Relaxed structures: Ba2Mg6Ge3

In Ba2Mg6Ge3, one Ge atom in 9 was replaced by Si, Ga or Sn. All runs used one cell of 33 atoms, in which the atoms and the lattice relaxed.

Ba2Mg6Ge3 (P31m), relaxed in HSE06:
{"group": "P31m", "cell": {"a": 8.504, "c": 4.628}, "sites": [["Ba", "2b", "1/3", "2/3", 0.9989], ["Ge", "3c", 0, 0.3675, 0.5003], ["Mg", "3c", 0, 0.2025, 0.0004], ["Mg", "3c", 0, 0.704, 0.5001]]}

Si substituting for Ge in Ba2Mg6Ge3 (P31m), 1 in 9, relaxed in r2SCAN:
33
Lattice="4.2482 -7.3591 -4.6243 -8.4964 0 -4.6244 4.2482 7.3591 -4.6243" pbc="T T T"
Ge -1.558 -2.701 -11.56
Si 3.106 0 -11.56
Ge -1.558 2.701 -11.56
Mg 1.728 0 -9.254
Mg -0.859 -1.492 -9.247
Mg -0.859 1.492 -9.247
Mg -2.985 -5.196 -6.936
Ge 2.686 -4.659 -6.935
Ge -1.558 -2.703 -6.936
Mg 1.256 -2.173 -6.937
Ge -5.376 0 -6.935
Mg -2.509 0 -6.935
Ge 3.12 0 -6.936
Mg 5.987 0 -6.937
Mg 1.256 2.173 -6.937
Ge -1.558 2.703 -6.936
Ge 2.686 4.659 -6.935
Mg -2.985 5.196 -6.936
Mg 3.387 -5.869 -4.624
Ba -0.001 -4.907 -4.631
Ba -4.249 -2.453 -4.628
Ba 4.25 -2.455 -4.627
Mg -0.863 -1.491 -4.621
Mg -6.769 0 -4.616
Mg 1.723 0 -4.623
Mg -0.863 1.491 -4.621
Ba -4.249 2.453 -4.628
Ba 4.25 2.455 -4.627
Ba -0.001 4.907 -4.631
Mg 3.387 5.869 -4.624
Mg 1.255 -2.173 -2.31
Mg -2.537 0 -2.312
Mg 1.255 2.173 -2.31

Si substituting for Ge in Ba2Mg6Ge3 (P31m), 1 in 9, relaxed in PBEsol:
33
Lattice="4.2093 -7.2908 -4.5846 -8.4188 0 -4.5848 4.2093 7.2908 -4.5846" pbc="T T T"
Ge -1.557 -2.7 -11.462
Si 3.105 0 -11.461
Ge -1.557 2.7 -11.462
Mg -0.853 -1.483 -9.168
Mg 1.719 0 -9.175
Mg -0.853 1.483 -9.168
Mg -2.959 -5.153 -6.876
Ge 2.647 -4.591 -6.876
Ge -1.559 -2.702 -6.876
Mg 1.242 -2.148 -6.878
Ge -5.298 0 -6.876
Mg -2.482 0 -6.875
Ge 3.121 0 -6.877
Mg 5.938 0 -6.877
Mg 1.242 2.148 -6.878
Ge -1.559 2.702 -6.876
Ge 2.647 4.591 -6.876
Mg -2.959 5.153 -6.876
Mg 3.354 -5.81 -4.585
Ba -0.001 -4.862 -4.592
Ba -4.21 -2.429 -4.586
Ba 4.212 -2.432 -4.587
Mg -0.858 -1.482 -4.581
Mg -6.7 0 -4.576
Mg 1.713 0 -4.583
Mg -0.858 1.482 -4.581
Ba -4.21 2.429 -4.586
Ba 4.212 2.432 -4.587
Ba -0.001 4.862 -4.592
Mg 3.354 5.81 -4.585
Mg 1.241 -2.149 -2.29
Mg -2.513 0 -2.292
Mg 1.241 2.149 -2.29

Si substituting for Ge in Ba2Mg6Ge3 (P31m), 1 in 9, relaxed in HSE06:
33
Lattice="4.2484 -7.3593 -4.6255 -8.4969 0 -4.6256 4.2484 7.3593 -4.6255" pbc="T T T"
Ge -1.559 -2.703 -11.563
Si 3.107 0 -11.562
Ge -1.559 2.703 -11.563
Mg 1.729 0 -9.259
Mg -0.857 -1.491 -9.249
Mg -0.857 1.491 -9.249
Mg -2.98 -5.193 -6.938
Ge 2.684 -4.657 -6.937
Ge -1.56 -2.705 -6.937
Mg 1.259 -2.178 -6.94
Ge -5.374 0 -6.935
Mg -2.516 0 -6.936
Ge 3.124 0 -6.938
Mg 5.981 0 -6.939
Mg 1.259 2.178 -6.94
Ge -1.56 2.705 -6.937
Ge 2.684 4.657 -6.937
Mg -2.98 5.193 -6.938
Mg 3.388 -5.87 -4.625
Ba -0.001 -4.907 -4.635
Ba -4.25 -2.452 -4.629
Ba 4.251 -2.455 -4.629
Mg -0.862 -1.489 -4.622
Mg -6.769 0 -4.613
Mg 1.722 0 -4.624
Mg -0.862 1.489 -4.622
Ba -4.25 2.452 -4.629
Ba 4.251 2.455 -4.629
Ba -0.001 4.907 -4.635
Mg 3.388 5.87 -4.625
Mg 1.258 -2.178 -2.31
Mg -2.55 0 -2.313
Mg 1.258 2.178 -2.31

Ga substituting for Ge in Ba2Mg6Ge3 (P31m), 1 in 9, relaxed in r2SCAN:
33
Lattice="4.2484 -7.3839 -4.6362 -8.5014 0 -4.6405 4.2484 7.3839 -4.6362" pbc="T T T"
Ge -1.563 -2.718 -11.596
Ga 3.126 0 -11.597
Ge -1.563 2.718 -11.596
Mg -0.876 -1.497 -9.277
Mg 1.733 0 -9.273
Mg -0.876 1.497 -9.277
Mg -3.007 -5.208 -6.96
Ge -1.555 -2.706 -6.956
Ge -5.394 0 -6.964
Mg -2.505 0 -6.957
Mg 5.989 0 -6.954
Ge -1.555 2.706 -6.956
Mg -3.007 5.208 -6.96
Ge 2.694 -4.665 -6.949
Mg 1.253 -2.175 -6.936
Ge 3.102 0 -6.95
Mg 1.253 2.175 -6.936
Ge 2.694 4.665 -6.949
Mg 3.385 -5.887 -4.635
Ba -0.003 -4.908 -4.634
Ba -4.245 -2.469 -4.649
Ba 4.24 -2.455 -4.644
Mg -0.865 -1.497 -4.634
Mg -6.769 0 -4.643
Mg 1.72 0 -4.632
Mg -0.865 1.497 -4.634
Ba -4.245 2.469 -4.649
Ba 4.24 2.455 -4.644
Ba -0.003 4.908 -4.634
Mg 3.385 5.887 -4.635
Mg 1.254 -2.183 -2.334
Mg -2.492 0 -2.317
Mg 1.254 2.183 -2.334

Ga substituting for Ge in Ba2Mg6Ge3 (P31m), 1 in 9, relaxed in PBEsol:
33
Lattice="4.2093 -7.3137 -4.5973 -8.4225 0 -4.6009 4.2093 7.3137 -4.5973" pbc="T T T"
Ge -1.564 -2.716 -11.497
Ga 3.132 0 -11.497
Ge -1.564 2.716 -11.497
Mg -0.868 -1.488 -9.198
Mg 1.725 0 -9.196
Mg -0.868 1.488 -9.198
Mg -2.978 -5.162 -6.9
Ge 2.652 -4.598 -6.891
Ge -1.557 -2.708 -6.897
Mg 1.239 -2.152 -6.883
Ge -5.314 0 -6.905
Mg -2.48 0 -6.898
Ge 3.103 0 -6.891
Mg 5.935 0 -6.894
Mg 1.239 2.152 -6.883
Ge -1.557 2.708 -6.897
Ge 2.652 4.598 -6.891
Mg -2.978 5.162 -6.9
Mg 3.353 -5.824 -4.594
Ba -0.001 -4.86 -4.595
Ba -4.207 -2.448 -4.613
Ba 4.2 -2.431 -4.606
Mg -0.861 -1.488 -4.596
Mg -6.697 0 -4.6
Mg 1.709 0 -4.593
Mg -0.861 1.488 -4.596
Ba -4.207 2.448 -4.613
Ba 4.2 2.431 -4.606
Ba -0.001 4.86 -4.595
Mg 3.353 5.824 -4.594
Mg 1.238 -2.157 -2.31
Mg -2.463 0 -2.297
Mg 1.238 2.157 -2.31

Ga substituting for Ge in Ba2Mg6Ge3 (P31m), 1 in 9, relaxed in HSE06:
33
Lattice="4.2498 -7.3901 -4.6405 -8.5036 0 -4.6442 4.2498 7.3901 -4.6405" pbc="T T T"
Ge -1.564 -2.725 -11.607
Ga 3.134 0 -11.607
Ge -1.564 2.725 -11.607
Mg -0.879 -1.496 -9.284
Mg 1.732 0 -9.281
Mg -0.879 1.496 -9.284
Mg -3.006 -5.203 -6.966
Ge 2.695 -4.664 -6.955
Ge -1.558 -2.71 -6.961
Ge -5.394 0 -6.971
Mg -2.512 0 -6.962
Ge 3.104 0 -6.955
Mg 5.987 0 -6.96
Ge -1.558 2.71 -6.961
Ge 2.695 4.664 -6.955
Mg -3.006 5.203 -6.966
Mg 1.257 -2.183 -6.94
Mg 1.257 2.183 -6.94
Ba -4.245 -2.473 -4.653
Ba 4.239 -2.457 -4.65
Ba -4.245 2.473 -4.653
Ba 4.239 2.457 -4.65
Mg 3.384 -5.894 -4.639
Ba -0.003 -4.912 -4.636
Mg -0.865 -1.497 -4.638
Mg -6.772 0 -4.647
Mg 1.719 0 -4.636
Mg -0.865 1.497 -4.638
Ba -0.003 4.912 -4.636
Mg 3.384 5.894 -4.639
Mg 1.258 -2.191 -2.338
Mg -2.49 0 -2.321
Mg 1.258 2.191 -2.338

Sn substituting for Ge in Ba2Mg6Ge3 (P31m), 1 in 9, relaxed in r2SCAN:
33
Lattice="4.2693 -7.3977 -4.6531 -8.5376 0 -4.6522 4.2693 7.3977 -4.6531" pbc="T T T"
Ge -1.567 -2.715 -11.63
Sn 3.176 0 -11.632
Ge -1.567 2.715 -11.63
Ba 4.276 -2.481 -9.277
Mg -0.882 -1.499 -9.299
Mg -0.882 1.499 -9.299
Ba 4.276 2.481 -9.277
Mg 1.684 0 -9.221
Mg -3.041 -5.153 -6.981
Ge 2.716 -4.672 -6.979
Ge -1.572 -2.707 -6.977
Mg 1.256 -2.197 -6.963
Ge -5.404 0 -7
Mg -2.522 0 -6.987
Ge 3.133 0 -6.958
Mg 6.022 0 -6.972
Mg 1.256 2.197 -6.963
Ge -1.572 2.707 -6.977
Ge 2.716 4.672 -6.979
Mg -3.041 5.153 -6.981
Ba -4.259 -2.481 -4.68
Ba 4.26 -2.454 -4.666
Mg -0.86 -1.503 -4.657
Mg -6.851 0 -4.736
Mg 1.723 0 -4.651
Mg -0.86 1.503 -4.657
Ba -4.259 2.481 -4.68
Ba 4.26 2.454 -4.666
Mg 3.4 -5.889 -4.65
Mg 3.4 5.889 -4.65
Mg 1.262 -2.195 -2.341
Mg -2.388 0 -2.324
Mg 1.262 2.195 -2.341

Sn substituting for Ge in Ba2Mg6Ge3 (P31m), 1 in 9, relaxed in PBEsol:
33
Lattice="4.229 -7.3294 -4.6123 -8.4571 0 -4.6115 4.229 7.3294 -4.6123" pbc="T T T"
Ge -1.57 -2.714 -11.528
Sn 3.179 0 -11.53
Ge -1.57 2.714 -11.528
Ba 4.234 -2.459 -9.195
Mg -0.877 -1.49 -9.219
Mg -0.877 1.49 -9.219
Ba 4.234 2.459 -9.195
Mg 1.674 0 -9.144
Mg -3.016 -5.115 -6.92
Ge 2.676 -4.605 -6.919
Ge -1.567 -2.709 -6.917
Mg 1.244 -2.173 -6.902
Ge -5.323 0 -6.937
Mg -2.493 0 -6.922
Ge 3.132 0 -6.899
Mg 5.965 0 -6.913
Mg 1.244 2.173 -6.902
Ge -1.567 2.709 -6.917
Ge 2.676 4.605 -6.919
Mg -3.016 5.115 -6.92
Mg -6.781 0 -4.691
Mg 3.363 -5.829 -4.607
Ba -4.219 -2.459 -4.642
Ba 4.22 -2.433 -4.622
Mg -0.855 -1.494 -4.618
Mg 1.713 0 -4.61
Mg -0.855 1.494 -4.618
Ba 4.22 2.433 -4.622
Ba -4.219 2.459 -4.642
Mg 3.363 5.829 -4.607
Mg 1.248 -2.169 -2.32
Mg -2.353 0 -2.304
Mg 1.248 2.169 -2.32

Sn substituting for Ge in Ba2Mg6Ge3 (P31m), 1 in 9, relaxed in HSE06:
33
Lattice="4.269 -7.399 -4.655 -8.5372 0 -4.6541 4.269 7.399 -4.655" pbc="T T T"
Ge -1.568 -2.717 -11.635
Sn 3.175 0 -11.636
Ge -1.568 2.717 -11.635
Ba 4.274 -2.482 -9.282
Mg -0.881 -1.497 -9.302
Mg -0.881 1.497 -9.302
Ba 4.274 2.482 -9.282
Mg 1.683 0 -9.225
Mg -3.037 -5.149 -6.984
Ge 2.714 -4.671 -6.981
Ge -1.572 -2.71 -6.979
Mg 1.26 -2.202 -6.964
Ge -5.401 0 -7.002
Mg -2.527 0 -6.987
Ge 3.136 0 -6.961
Mg 6.015 0 -6.976
Mg 1.26 2.202 -6.964
Ge -1.572 2.71 -6.979
Ge 2.714 4.671 -6.981
Mg -3.037 5.149 -6.984
Mg 3.399 -5.891 -4.652
Ba -4.259 -2.481 -4.683
Ba 4.261 -2.455 -4.669
Mg -0.859 -1.503 -4.658
Mg -6.852 0 -4.737
Mg 1.722 0 -4.652
Mg -0.859 1.503 -4.658
Ba -4.259 2.481 -4.683
Ba 4.261 2.455 -4.669
Mg 3.399 5.891 -4.652
Mg 1.266 -2.2 -2.344
Mg -2.397 0 -2.326
Mg 1.266 2.2 -2.344
